Relaxed structures: Co3NiSi8

Biaxial strain was applied to Co3NiSi8 in the (110) plane. Positive strain is tensile. The atoms and the rest of the lattice relaxed, so that the only stress is the imposed one.

Co3NiSi8 (Pm-3m), relaxed in optB88-vdW (VASP):
{"group": "Pm-3m", "cell": {"a": 5.384}, "sites": [["Co", "3d", 0, 0, 0.5], ["Ni", "1b", 0.5, 0.5, 0.5], ["Si", "8g", 0.2479, 0.2479, 0.2479]]}

Co3NiSi8 (Pm-3m), relaxed in MS-B86bl (VASP):
{"group": "Pm-3m", "cell": {"a": 5.337}, "sites": [["Co", "3d", 0, 0, 0.5], ["Ni", "1b", 0.5, 0.5, 0.5], ["Si", "8g", 0.2481, 0.2481, 0.2481]]}

Co3NiSi8 (Pm-3m), relaxed in HSE06 (our DFT code):
{"group": "Pm-3m", "cell": {"a": 5.308}, "sites": [["Co", "3d", 0, 0, 0.5], ["Ni", "1b", 0.5, 0.5, 0.5], ["Si", "8g", 0.2477, 0.2477, 0.2477]]}

Co3NiSi8 (Pm-3m), relaxed in HISS (our DFT code):
{"group": "Pm-3m", "cell": {"a": 5.279}, "sites": [["Co", "3d", 0, 0, 0.5], ["Ni", "1b", 0.5, 0.5, 0.5], ["Si", "8g", 0.2477, 0.2477, 0.2477]]}

Co3NiSi8 (Pm-3m), relaxed in WC (SIESTA):
{"group": "Pm-3m", "cell": {"a": 5.344}, "sites": [["Co", "3d", 0, 0, 0.5], ["Ni", "1b", 0.5, 0.5, 0.5], ["Si", "8g", 0.2481, 0.2481, 0.2481]]}

Co3NiSi8 (Pm-3m), +1.5% biaxial strain in the (110) plane, relaxed in r2SCAN (our DFT code):
{"group": "Cmmm", "cell": {"a": 7.432, "b": 7.642, "c": 5.404}, "sites": [["Co", "2d", 0, 0, 0.5], ["Co", "4e", 0.25, 0.25, 0], ["Ni", "2c", 0, 0.5, 0.5], ["Si", "8n", 0, 0.2479, 0.2519], ["Si", "8o", 0.2479, 0, 0.2435]]}

Co3NiSi8 (Pm-3m), +1.5% biaxial strain in the (110) plane, relaxed in PBEsol (our DFT code):
{"group": "Cmmm", "cell": {"a": 7.436, "b": 7.641, "c": 5.403}, "sites": [["Co", "2d", 0, 0, 0.5], ["Co", "4e", 0.25, 0.25, 0], ["Ni", "2c", 0, 0.5, 0.5], ["Si", "8n", 0, 0.2479, 0.2515], ["Si", "8o", 0.248, 0, 0.2442]]}

Co3NiSi8 (Pm-3m), +1.5% biaxial strain in the (110) plane, relaxed in optB88-vdW (VASP):
{"group": "Cmmm", "cell": {"a": 7.525, "b": 7.728, "c": 5.465}, "sites": [["Co", "2d", 0, 0, 0.5], ["Co", "4e", 0.25, 0.25, 0], ["Ni", "2c", 0, 0.5, 0.5], ["Si", "8n", 0, 0.2479, 0.2514], ["Si", "8o", 0.2479, 0, 0.2441]]}

Co3NiSi8 (Pm-3m), +1.5% biaxial strain in the (110) plane, relaxed in r2SCAN+rVV10 (our DFT code):
{"group": "Cmmm", "cell": {"a": 7.42, "b": 7.631, "c": 5.396}, "sites": [["Co", "2d", 0, 0, 0.5], ["Co", "4e", 0.25, 0.25, 0], ["Ni", "2c", 0, 0.5, 0.5], ["Si", "8n", 0, 0.2479, 0.252], ["Si", "8o", 0.248, 0, 0.2435]]}

Co3NiSi8 (Pm-3m), +1.5% biaxial strain in the (110) plane, relaxed in HSE06 (our DFT code):
{"group": "Cmmm", "cell": {"a": 7.388, "b": 7.62, "c": 5.388}, "sites": [["Co", "2d", 0, 0, 0.5], ["Co", "4e", 0.25, 0.25, 0], ["Ni", "2c", 0, 0.5, 0.5], ["Si", "8n", 0, 0.2478, 0.2526], ["Si", "8o", 0.2478, 0, 0.2421]]}

Co3NiSi8 (Pm-3m), +1.5% biaxial strain in the (110) plane, relaxed in HISS (our DFT code):
{"group": "Cmmm", "cell": {"a": 7.342, "b": 7.577, "c": 5.358}, "sites": [["Co", "2d", 0, 0, 0.5], ["Co", "4e", 0.25, 0.25, 0], ["Ni", "2c", 0, 0.5, 0.5], ["Si", "8n", 0, 0.2477, 0.2528], ["Si", "8o", 0.2477, 0, 0.2416]]}

Co3NiSi8 (Pm-3m), +3% biaxial strain in the (110) plane, relaxed in r2SCAN (our DFT code):
{"group": "Cmmm", "cell": {"a": 7.329, "b": 7.755, "c": 5.484}, "sites": [["Co", "2d", 0, 0, 0.5], ["Co", "4e", 0.25, 0.25, 0], ["Ni", "2c", 0, 0.5, 0.5], ["Si", "8n", 0, 0.2478, 0.2563], ["Si", "8o", 0.2478, 0, 0.2388]]}

Co3NiSi8 (Pm-3m), +3% biaxial strain in the (110) plane, relaxed in PBEsol (our DFT code):
{"group": "Cmmm", "cell": {"a": 7.321, "b": 7.753, "c": 5.482}, "sites": [["Co", "2d", 0, 0, 0.5], ["Co", "4e", 0.25, 0.25, 0], ["Ni", "2c", 0, 0.5, 0.5], ["Si", "8n", 0, 0.2478, 0.2563], ["Si", "8o", 0.2479, 0, 0.2391]]}

Co3NiSi8 (Pm-3m), +3% biaxial strain in the (110) plane, relaxed in optB88-vdW (VASP):
{"group": "Cmmm", "cell": {"a": 7.407, "b": 7.843, "c": 5.545}, "sites": [["Co", "2d", 0, 0, 0.5], ["Co", "4e", 0.25, 0.25, 0], ["Ni", "2c", 0, 0.5, 0.5], ["Si", "8n", 0, 0.2478, 0.2565], ["Si", "8o", 0.2478, 0, 0.2386]]}

Co3NiSi8 (Pm-3m), +3% biaxial strain in the (110) plane, relaxed in r2SCAN+rVV10 (our DFT code):
{"group": "Cmmm", "cell": {"a": 7.317, "b": 7.743, "c": 5.475}, "sites": [["Co", "2d", 0, 0, 0.5], ["Co", "4e", 0.25, 0.25, 0], ["Ni", "2c", 0, 0.5, 0.5], ["Si", "8n", 0, 0.2478, 0.2564], ["Si", "8o", 0.2479, 0, 0.2389]]}

Co3NiSi8 (Pm-3m), +3% biaxial strain in the (110) plane, relaxed in HSE06 (our DFT code):
{"group": "Cmmm", "cell": {"a": 7.275, "b": 7.732, "c": 5.468}, "sites": [["Co", "2d", 0, 0, 0.5], ["Co", "4e", 0.25, 0.25, 0], ["Ni", "2c", 0, 0.5, 0.5], ["Si", "8n", 0, 0.2478, 0.2571], ["Si", "8o", 0.2477, 0, 0.237]]}

Co3NiSi8 (Pm-3m), +3% biaxial strain in the (110) plane, relaxed in HISS (our DFT code):
{"group": "Cmmm", "cell": {"a": 7.229, "b": 7.689, "c": 5.437}, "sites": [["Co", "2d", 0, 0, 0.5], ["Co", "4e", 0.25, 0.25, 0], ["Ni", "2c", 0, 0.5, 0.5], ["Si", "8n", 0, 0.2478, 0.2572], ["Si", "8o", 0.2476, 0, 0.2363]]}

Co3NiSi8 (Pm-3m), +4.5% biaxial strain in the (110) plane, relaxed in r2SCAN (our DFT code):
{"group": "Cmmm", "cell": {"a": 7.213, "b": 7.868, "c": 5.564}, "sites": [["Co", "2d", 0, 0, 0.5], ["Co", "4e", 0.25, 0.25, 0], ["Ni", "2c", 0, 0.5, 0.5], ["Si", "8n", 0, 0.2476, 0.2607], ["Si", "8o", 0.2478, 0, 0.2338]]}

Co3NiSi8 (Pm-3m), +4.5% biaxial strain in the (110) plane, relaxed in PBEsol (our DFT code):
{"group": "Cmmm", "cell": {"a": 7.189, "b": 7.866, "c": 5.562}, "sites": [["Co", "2d", 0, 0, 0.5], ["Co", "4e", 0.25, 0.25, 0], ["Ni", "2c", 0, 0.5, 0.5], ["Si", "8n", 0, 0.2476, 0.2611], ["Si", "8o", 0.2478, 0, 0.2339]]}

Co3NiSi8 (Pm-3m), +4.5% biaxial strain in the (110) plane, relaxed in optB88-vdW (VASP):
{"group": "Cmmm", "cell": {"a": 7.286, "b": 7.957, "c": 5.626}, "sites": [["Co", "2d", 0, 0, 0.5], ["Co", "4e", 0.25, 0.25, 0], ["Ni", "2c", 0, 0.5, 0.5], ["Si", "8n", 0, 0.2474, 0.2609], ["Si", "8o", 0.2478, 0, 0.2337]]}

Co3NiSi8 (Pm-3m), +4.5% biaxial strain in the (110) plane, relaxed in r2SCAN+rVV10 (our DFT code):
{"group": "Cmmm", "cell": {"a": 7.199, "b": 7.856, "c": 5.555}, "sites": [["Co", "2d", 0, 0, 0.5], ["Co", "4e", 0.25, 0.25, 0], ["Ni", "2c", 0, 0.5, 0.5], ["Si", "8n", 0, 0.2476, 0.2609], ["Si", "8o", 0.2478, 0, 0.2338]]}

Co3NiSi8 (Pm-3m), +4.5% biaxial strain in the (110) plane, relaxed in MS-B86bl (VASP):
{"group": "Cmmm", "cell": {"a": 7.198, "b": 7.887, "c": 5.577}, "sites": [["Co", "2d", 0, 0, 0.5], ["Co", "4e", 0.25, 0.25, 0], ["Ni", "2c", 0, 0.5, 0.5], ["Si", "8n", 0, 0.2478, 0.2619], ["Si", "8o", 0.2479, 0, 0.2328]]}

Co3NiSi8 (Pm-3m), +4.5% biaxial strain in the (110) plane, relaxed in HSE06 (our DFT code):
{"group": "Cmmm", "cell": {"a": 7.156, "b": 7.845, "c": 5.547}, "sites": [["Co", "2d", 0, 0, 0.5], ["Co", "4e", 0.25, 0.25, 0], ["Ni", "2c", 0, 0.5, 0.5], ["Si", "8n", 0, 0.2477, 0.2613], ["Si", "8o", 0.2475, 0, 0.2318]]}

Co3NiSi8 (Pm-3m), +4.5% biaxial strain in the (110) plane, relaxed in HISS (our DFT code):
{"group": "Cmmm", "cell": {"a": 7.114, "b": 7.801, "c": 5.516}, "sites": [["Co", "2d", 0, 0, 0.5], ["Co", "4e", 0.25, 0.25, 0], ["Ni", "2c", 0, 0.5, 0.5], ["Si", "8n", 0, 0.2478, 0.2616], ["Si", "8o", 0.2474, 0, 0.2313]]}

Co3NiSi8 (Pm-3m), +4.5% biaxial strain in the (110) plane, relaxed in WC (SIESTA):
{"group": "Cmmm", "cell": {"a": 7.215, "b": 7.897, "c": 5.584}, "sites": [["Co", "2d", 0, 0, 0.5], ["Co", "4e", 0.25, 0.25, 0], ["Ni", "2c", 0, 0.5, 0.5], ["Si", "8n", 0, 0.2477, 0.2613], ["Si", "8o", 0.2479, 0, 0.234]]}

Co3NiSi8 (Pm-3m), +4.5% biaxial strain in the (110) plane, other dimensions held, relaxed in r2SCAN (our DFT code):
{"group": "Cmmm", "cell": {"a": 7.53, "b": 7.868, "c": 5.564}, "sites": [["Co", "2d", 0, 0, 0.5], ["Co", "4e", 0.25, 0.25, 0], ["Ni", "2c", 0, 0.5, 0.5], ["Si", "8n", 0, 0.2474, 0.2539], ["Si", "8o", 0.2475, 0, 0.2404]]}

Co3NiSi8 (Pm-3m), +4.5% biaxial strain in the (110) plane, other dimensions held, relaxed in PBEsol (our DFT code):
{"group": "Cmmm", "cell": {"a": 7.528, "b": 7.866, "c": 5.562}, "sites": [["Co", "2d", 0, 0, 0.5], ["Co", "4e", 0.25, 0.25, 0], ["Ni", "2c", 0, 0.5, 0.5], ["Si", "8n", 0, 0.2475, 0.2533], ["Si", "8o", 0.2476, 0, 0.2413]]}

Co3NiSi8 (Pm-3m), +4.5% biaxial strain in the (110) plane, other dimensions held, relaxed in optB88-vdW (VASP):
{"group": "Cmmm", "cell": {"a": 7.614, "b": 7.957, "c": 5.626}, "sites": [["Co", "2d", 0, 0, 0.5], ["Co", "4e", 0.25, 0.25, 0], ["Ni", "2c", 0, 0.5, 0.5], ["Si", "8n", 0, 0.2473, 0.2533], ["Si", "8o", 0.2475, 0, 0.2409]]}

Co3NiSi8 (Pm-3m), +4.5% biaxial strain in the (110) plane, other dimensions held, relaxed in r2SCAN+rVV10 (our DFT code):
{"group": "Cmmm", "cell": {"a": 7.518, "b": 7.856, "c": 5.555}, "sites": [["Co", "2d", 0, 0, 0.5], ["Co", "4e", 0.25, 0.25, 0], ["Ni", "2c", 0, 0.5, 0.5], ["Si", "8n", 0, 0.2475, 0.2539], ["Si", "8o", 0.2476, 0, 0.2406]]}

Co3NiSi8 (Pm-3m), +4.5% biaxial strain in the (110) plane, other dimensions held, relaxed in HSE06 (our DFT code):
{"group": "Cmmm", "cell": {"a": 7.507, "b": 7.845, "c": 5.547}, "sites": [["Co", "2d", 0, 0, 0.5], ["Co", "4e", 0.25, 0.25, 0], ["Ni", "2c", 0, 0.5, 0.5], ["Si", "8n", 0, 0.2474, 0.254], ["Si", "8o", 0.2472, 0, 0.2389]]}

Co3NiSi8 (Pm-3m), +4.5% biaxial strain in the (110) plane, other dimensions held, relaxed in HISS (our DFT code):
{"group": "Cmmm", "cell": {"a": 7.465, "b": 7.801, "c": 5.516}, "sites": [["Co", "2d", 0, 0, 0.5], ["Co", "4e", 0.25, 0.25, 0], ["Ni", "2c", 0, 0.5, 0.5], ["Si", "8n", 0, 0.2474, 0.254], ["Si", "8o", 0.2471, 0, 0.238]]}
